Trigonal Hg3STe2 from first principles

The starting structure is that of HgTe (F-43m), with 1/3 of the Te replaced by S in one ordered arrangement.

The geometry is from PBEsol (VASP, 450 eV cutoff) under symmetry constraints. Values from the machine-learned potential PET-OMAD-S and LDA (Quantum ESPRESSO) follow a separate relaxation.

Computing times, on virtual CPUs of a shared server
Method | k-points | One run
PBEsol (VASP) | 6×6×2 | not given
LDA (Quantum ESPRESSO) | 6×6×2 | 3.7 min on 1 CPU
MS2 (GPAW) | 6×6×2 | not given
HSE06 (PySCF) | 4×4×1 | not given
PET-OMAD-S | n/a | under 1 s on 1 CPU
One run is the wall time to compute the 6-atom cell from scratch, at fixed geometry with those k-points, plus any analysis of its bands, orbitals and charges, which differs between methods.

The formation energy's elemental references include the S8 molecule.

Formation energy (eV/atom): PBEsol gives −0.119, PET-OMAD-S gives −0.118, LDA gives −0.115
Volume per atom (Å³): PBEsol gives 31.48, PET-OMAD-S gives 31.44, LDA gives 30.51
Bulk modulus (GPa): PBEsol gives 44, PET-OMAD-S gives 44
Highest TO phonon at Γ (cm⁻¹): PBEsol gives 232, PET-OMAD-S gives 239

It has no band gap in PBEsol. The force field Stillinger-Weber disagrees on the highest TO phonon at Γ, giving 320 cm⁻¹.

At 0 K, PBEsol finds no imaginary vibration at the zone centre.

{"space_group": "P3m1 (No. 156)", "abc_angstrom": [4.465, 4.465, 10.943], "angles": [90, 90, 120], "sites": [["S", "1b", 0.3333, 0.6667, 0.9194], ["Te", "1a", 0, 0, 0.2381], ["Te", "1c", 0.6667, 0.3333, 0.59], ["Hg", "1a", 0, 0, 0.9799], ["Hg", "1c", 0.6667, 0.3333, 0.3352], ["Hg", "1b", 0.3333, 0.6667, 0.6875]]}